Relaxed structures: Li4NbCo3O8

In Li4NbCo3O8, every Nb atom was replaced by V or Ta. Each began in the structure of Li4NbCo3O8, and the atoms and the lattice relaxed within its symmetry.

Li4NbCo3O8 (R-3m), spin-polarized, relaxed in PBEsol (VASP):
{"group": "R-3m", "cell": {"a": 5.806, "c": 14.669}, "sites": [["Co", "9e", 0, 0.5, 0], ["Li", "3b", 0, 0, 0.5], ["Li", "9d", 0, 0.5, 0.5], ["Nb", "3a", 0, 0, 0], ["O", "6c", 0, 0, 0.2592], ["O", "18h", 0.0121, 0.5061, 0.7478]]}
